Relaxed structures: In3Ga2AlSb6

In In3Ga2AlSb6, one Sb atom in 12 (next to 1 Ga and 3 In) was replaced by Si or As. All runs used one cell of 24 atoms, in which the atoms and the lattice relaxed.

In3Ga2AlSb6 (Pm), relaxed in r2SCAN (our DFT code):
{"group": "Pm", "cell": {"a": 7.791, "b": 4.486, "c": 10.977, "beta": 90.08}, "sites": [["Al", "1b", 0.1729, 0.5, 0.6598], ["Ga", "1a", 0.3329, 0, 0.3322], ["Ga", "1b", 0.4944, 0.5, 0.0063], ["In", "1a", 0.0046, 0, 0.9937], ["In", "1a", 0.6608, 0, 0.6733], ["In", "1b", 0.8317, 0.5, 0.3338], ["Sb", "1a", 0.0132, 0, 0.2498], ["Sb", "1a", 0.3245, 0, 0.5753], ["Sb", "1a", 0.6521, 0, 0.9306], ["Sb", "1b", 0.1829, 0.5, 0.904], ["Sb", "1b", 0.4861, 0.5, 0.2501], ["Sb", "1b", 0.8439, 0.5, 0.5911]]}

In3Ga2AlSb6 (Pm), relaxed in PBEsol (our DFT code):
{"group": "Pm", "cell": {"a": 7.763, "b": 4.465, "c": 10.932, "beta": 90.07}, "sites": [["Al", "1b", 0.1727, 0.5, 0.6599], ["Ga", "1a", 0.3333, 0, 0.332], ["Ga", "1b", 0.4947, 0.5, 0.0064], ["In", "1a", 0.0043, 0, 0.9935], ["In", "1a", 0.6602, 0, 0.6736], ["In", "1b", 0.8315, 0.5, 0.3338], ["Sb", "1a", 0.0134, 0, 0.2496], ["Sb", "1a", 0.3247, 0, 0.5752], ["Sb", "1a", 0.6523, 0, 0.9306], ["Sb", "1b", 0.1832, 0.5, 0.9043], ["Sb", "1b", 0.4865, 0.5, 0.25], ["Sb", "1b", 0.8433, 0.5, 0.591]]}

In3Ga2AlSb6 (Pm), relaxed in BEEF-vdW (VASP):
{"group": "Pm", "cell": {"a": 7.948, "b": 4.569, "c": 11.189, "beta": 90.09}, "sites": [["Al", "1b", 0.1726, 0.5, 0.6599], ["Ga", "1a", 0.3331, 0, 0.3327], ["Ga", "1b", 0.4933, 0.5, 0.0059], ["In", "1a", 0.0041, 0, 0.9933], ["In", "1a", 0.6612, 0, 0.6734], ["In", "1b", 0.8322, 0.5, 0.3339], ["Sb", "1a", 0.0138, 0, 0.2495], ["Sb", "1a", 0.3239, 0, 0.5765], ["Sb", "1a", 0.652, 0, 0.9305], ["Sb", "1b", 0.182, 0.5, 0.9031], ["Sb", "1b", 0.4866, 0.5, 0.2502], ["Sb", "1b", 0.8452, 0.5, 0.5912]]}

In3Ga2AlSb6 (Pm), relaxed in HSE06 (our DFT code):
{"group": "Pm", "cell": {"a": 7.786, "b": 4.482, "c": 10.981, "beta": 90.08}, "sites": [["Al", "1b", 0.1726, 0.5, 0.6603], ["Ga", "1a", 0.3328, 0, 0.3324], ["Ga", "1b", 0.4945, 0.5, 0.006], ["In", "1a", 0.0043, 0, 0.9939], ["In", "1a", 0.6612, 0, 0.6729], ["In", "1b", 0.8319, 0.5, 0.3338], ["Sb", "1a", 0.0127, 0, 0.2497], ["Sb", "1a", 0.3246, 0, 0.5759], ["Sb", "1a", 0.6527, 0, 0.9298], ["Sb", "1b", 0.1821, 0.5, 0.9045], ["Sb", "1b", 0.4867, 0.5, 0.2501], ["Sb", "1b", 0.8439, 0.5, 0.5906]]}

In3Ga2AlSb6 (Pm), relaxed in HSEsol (our DFT code):
{"group": "Pm", "cell": {"a": 7.707, "b": 4.437, "c": 10.869, "beta": 90.06}, "sites": [["Al", "1b", 0.1726, 0.5, 0.6602], ["Ga", "1a", 0.3332, 0, 0.332], ["Ga", "1b", 0.4949, 0.5, 0.0062], ["In", "1a", 0.0043, 0, 0.9939], ["In", "1a", 0.6605, 0, 0.673], ["In", "1b", 0.8318, 0.5, 0.3339], ["Sb", "1a", 0.0128, 0, 0.2498], ["Sb", "1a", 0.3248, 0, 0.5752], ["Sb", "1a", 0.6527, 0, 0.93], ["Sb", "1b", 0.1825, 0.5, 0.905], ["Sb", "1b", 0.4869, 0.5, 0.2501], ["Sb", "1b", 0.843, 0.5, 0.5907]]}

Si substituting for Sb (next to 1 Ga and 3 In) in In3Ga2AlSb6 (Pm), 1 in 12, relaxed in r2SCAN (our DFT code):
24
Lattice="0 -8.824 0 7.7599 -4.412 -0.0256 -0.0362 4.412 10.9648" pbc="T T T"
In 7.713 -4.412 0.015
Sb 2.695 -8.824 0.742
Sb 2.652 -4.412 0.76
Sb 6.351 -10.993 1.021
Sb 6.351 -6.655 1.021
In 2.623 -8.824 3.552
In 2.631 -4.412 3.587
Al 6.414 -6.619 3.698
Al 6.414 -2.205 3.698
Sb 1.19 -6.624 4.537
Sb 1.19 -2.2 4.537
Sb 5.219 -8.824 4.663
Sb 5.235 -4.412 4.671
Ga 5.153 0 7.333
Ga 5.317 -4.412 7.356
In 1.218 -2.036 7.362
In 1.218 2.036 7.362
Sb 7.653 -8.824 8.185
Sb 3.95 -6.598 8.206
Si 7.588 -4.412 8.201
Sb 3.95 -2.226 8.206
In 7.681 -4.412 10.771
Ga 3.899 -6.638 10.869
Ga 3.899 -2.186 10.869

Si substituting for Sb (next to 1 Ga and 3 In) in In3Ga2AlSb6 (Pm), 1 in 12, relaxed in PBEsol (our DFT code):
24
Lattice="0 -8.8054 0 7.6996 -4.4027 -0.0214 -0.0303 4.4027 10.913" pbc="T T T"
In 7.648 -4.403 0.018
Sb 2.676 -8.805 0.738
Sb 2.634 -4.403 0.76
Sb 6.306 -10.967 1.018
Sb 6.306 -6.644 1.018
In 2.603 -8.805 3.532
In 2.612 -4.403 3.568
Al 6.364 -6.606 3.683
Al 6.364 -2.199 3.683
Sb 1.192 -6.609 4.521
Sb 1.192 -2.197 4.521
Sb 5.181 -8.805 4.647
Sb 5.199 -4.403 4.656
Ga 5.275 -4.403 7.326
In 1.204 -2.033 7.332
Ga 5.11 0 7.304
In 1.204 2.033 7.332
Sb 7.606 -8.805 8.147
Sb 3.921 -6.581 8.165
Si 7.54 -4.403 8.167
Sb 3.921 -2.224 8.165
In 7.626 -4.403 10.725
Ga 3.872 -6.625 10.815
Ga 3.872 -2.181 10.815

Si substituting for Sb (next to 1 Ga and 3 In) in In3Ga2AlSb6 (Pm), 1 in 12, relaxed in BEEF-vdW (VASP):
24
Lattice="0 -8.9906 0 7.896 -4.4953 -0.0251 -0.0356 4.4953 11.1569" pbc="T T T"
In 7.849 -4.495 0.019
Sb 2.747 -8.991 0.751
Sb 2.697 -4.495 0.779
Sb 6.47 -11.199 1.05
Sb 6.47 -6.782 1.05
In 2.664 -8.991 3.61
In 2.674 -4.495 3.658
Al 6.529 -6.745 3.764
Al 6.529 -2.245 3.764
Sb 1.203 -6.75 4.619
Sb 1.203 -2.24 4.619
Sb 5.317 -8.991 4.729
Sb 5.338 -4.495 4.742
Ga 5.418 -4.495 7.483
In 1.228 -2.069 7.497
Ga 5.243 0 7.453
In 1.228 2.069 7.497
Sb 7.787 -8.991 8.331
Sb 4.017 -6.723 8.345
Si 7.721 -4.495 8.35
Sb 4.017 -2.268 8.345
In 7.816 -4.495 10.959
Ga 3.976 -6.77 11.06
Ga 3.976 -2.22 11.06

Si substituting for Sb (next to 1 Ga and 3 In) in In3Ga2AlSb6 (Pm), 1 in 12, relaxed in HSE06 (our DFT code):
24
Lattice="0 -8.8734 0 7.7363 -4.4367 -0.0257 -0.0365 4.4367 10.9329" pbc="T T T"
In 7.686 -4.437 0.019
Sb 2.686 -8.873 0.744
Sb 2.647 -4.437 0.763
Sb 6.344 -11.056 1.006
Sb 6.344 -6.691 1.006
In 2.604 -8.873 3.554
In 2.611 -4.437 3.589
Al 6.394 -6.657 3.684
Al 6.394 -2.217 3.684
Sb 1.193 -6.66 4.521
Sb 1.193 -2.213 4.521
Sb 5.209 -8.873 4.636
Sb 5.224 -4.437 4.645
Ga 5.301 -4.437 7.339
In 1.201 -2.055 7.349
Ga 5.133 0 7.315
In 1.201 2.055 7.349
Sb 7.641 -8.873 8.155
Sb 3.933 -6.634 8.173
Si 7.584 -4.437 8.172
Sb 3.933 -2.24 8.173
Ga 3.88 -6.675 10.842
In 7.656 -4.437 10.751
Ga 3.88 -2.199 10.842

As substituting for Sb (next to 1 Ga and 3 In) in In3Ga2AlSb6 (Pm), 1 in 12, relaxed in r2SCAN (our DFT code):
24
Lattice="0 -8.9223 0 7.7443 -4.4611 -0.0077 -0.0108 4.4611 10.917" pbc="T T T"
In 7.703 -4.461 0.068
Sb 2.696 -8.922 0.745
Sb 2.666 -4.461 0.764
Sb 6.339 -11.129 1.013
Sb 6.339 -6.716 1.013
In 2.633 -8.922 3.553
In 2.609 -4.461 3.607
Al 6.411 -6.703 3.69
Al 6.411 -2.219 3.69
Sb 1.2 -6.713 4.495
Sb 1.2 -2.209 4.495
Sb 5.232 -8.922 4.638
Sb 5.251 -4.461 4.631
Ga 5.26 -4.461 7.315
In 1.24 -2.146 7.319
Ga 5.157 0 7.299
In 1.24 2.146 7.319
Sb 7.637 -8.922 8.187
Sb 3.97 -6.691 8.185
As 7.624 -4.461 8.165
Sb 3.97 -2.231 8.185
Ga 3.904 -6.704 10.847
In 7.694 -4.461 10.828
Ga 3.904 -2.218 10.847

As substituting for Sb (next to 1 Ga and 3 In) in In3Ga2AlSb6 (Pm), 1 in 12, relaxed in PBEsol (our DFT code):
24
Lattice="0 -8.8804 0 7.7174 -4.4402 -0.0067 -0.0095 4.4402 10.8736" pbc="T T T"
In 7.676 -4.44 0.069
Sb 2.683 -8.88 0.742
Sb 2.654 -4.44 0.764
Sb 6.314 -11.074 1.007
Sb 6.314 -6.687 1.007
In 2.63 -8.88 3.537
In 2.604 -4.44 3.593
Al 6.391 -6.671 3.675
Al 6.391 -2.21 3.675
Sb 1.201 -6.682 4.48
Sb 1.201 -2.198 4.48
Sb 5.215 -8.88 4.624
Sb 5.231 -4.44 4.614
Ga 5.242 -4.44 7.289
In 1.239 -2.135 7.292
Ga 5.137 0 7.274
In 1.239 2.135 7.292
As 7.6 -4.44 8.132
Sb 7.612 -8.88 8.155
Sb 3.954 -6.658 8.151
Sb 3.954 -2.223 8.151
Ga 3.889 -6.674 10.802
In 7.672 -4.44 10.782
Ga 3.889 -2.206 10.802

As substituting for Sb (next to 1 Ga and 3 In) in In3Ga2AlSb6 (Pm), 1 in 12, relaxed in BEEF-vdW (VASP):
24
Lattice="0 -9.0862 0 7.9006 -4.5431 -0.0093 -0.0131 4.5431 11.1255" pbc="T T T"
In 7.861 -4.543 0.069
Sb 2.75 -9.086 0.76
Sb 2.722 -4.543 0.778
Sb 6.474 -11.333 1.044
Sb 6.474 -6.839 1.044
In 2.68 -9.086 3.62
In 2.656 -4.543 3.673
Al 6.542 -6.826 3.76
Al 6.542 -2.261 3.76
Sb 1.213 -6.836 4.582
Sb 1.213 -2.25 4.582
Sb 5.341 -9.086 4.711
Sb 5.359 -4.543 4.702
Ga 5.361 -4.543 7.443
Ga 5.258 0 7.429
In 1.261 -2.186 7.461
In 1.261 2.186 7.461
Sb 7.783 -9.086 8.345
Sb 4.047 -6.815 8.34
As 7.771 -4.543 8.321
Sb 4.047 -2.272 8.34
In 7.851 -4.543 11.036
Ga 3.991 -6.828 11.058
Ga 3.991 -2.259 11.058

As substituting for Sb (next to 1 Ga and 3 In) in In3Ga2AlSb6 (Pm), 1 in 12, relaxed in HSE06 (our DFT code):
24
Lattice="0 -8.9147 0 7.7386 -4.4574 -0.0078 -0.0111 4.4574 10.9229" pbc="T T T"
In 7.699 -4.457 0.065
Sb 2.688 -8.915 0.756
Sb 2.66 -4.457 0.773
Sb 6.339 -11.12 1.008
Sb 6.339 -6.71 1.008
In 2.627 -8.915 3.561
In 2.607 -4.457 3.613
Al 6.408 -6.697 3.685
Al 6.408 -2.218 3.685
Sb 1.199 -6.706 4.501
Sb 1.199 -2.209 4.501
Sb 5.228 -8.915 4.633
Sb 5.247 -4.457 4.627
Ga 5.256 -4.457 7.317
In 1.238 -2.146 7.322
Ga 5.153 0 7.299
In 1.238 2.146 7.322
Sb 7.634 -8.915 8.192
Sb 3.963 -6.685 8.188
As 7.624 -4.457 8.171
Sb 3.963 -2.23 8.188
In 7.691 -4.457 10.835
Ga 3.898 -6.698 10.856
Ga 3.898 -2.217 10.856

As substituting for Sb (next to 1 Ga and 3 In) in In3Ga2AlSb6 (Pm), 1 in 12, relaxed in HSEsol (our DFT code):
24
Lattice="0 -8.826 0 7.6605 -4.413 -0.0072 -0.0102 4.413 10.8113" pbc="T T T"
In 7.621 -4.413 0.065
Sb 2.662 -8.826 0.745
Sb 2.633 -4.413 0.765
Sb 6.273 -11.008 0.993
Sb 6.273 -6.644 0.993
In 2.606 -8.826 3.522
Al 6.343 -6.63 3.649
In 2.583 -4.413 3.576
Al 6.343 -2.196 3.649
Sb 1.193 -6.641 4.456
Sb 1.193 -2.185 4.456
Sb 5.173 -8.826 4.595
Sb 5.191 -4.413 4.587
Ga 5.201 -4.413 7.246
In 1.228 -2.124 7.248
Ga 5.099 0 7.23
In 1.228 2.124 7.248
Sb 7.559 -8.826 8.108
Sb 3.922 -6.618 8.105
As 7.547 -4.413 8.086
Sb 3.922 -2.208 8.105
Ga 3.857 -6.632 10.743
In 7.615 -4.413 10.721
Ga 3.857 -2.194 10.743
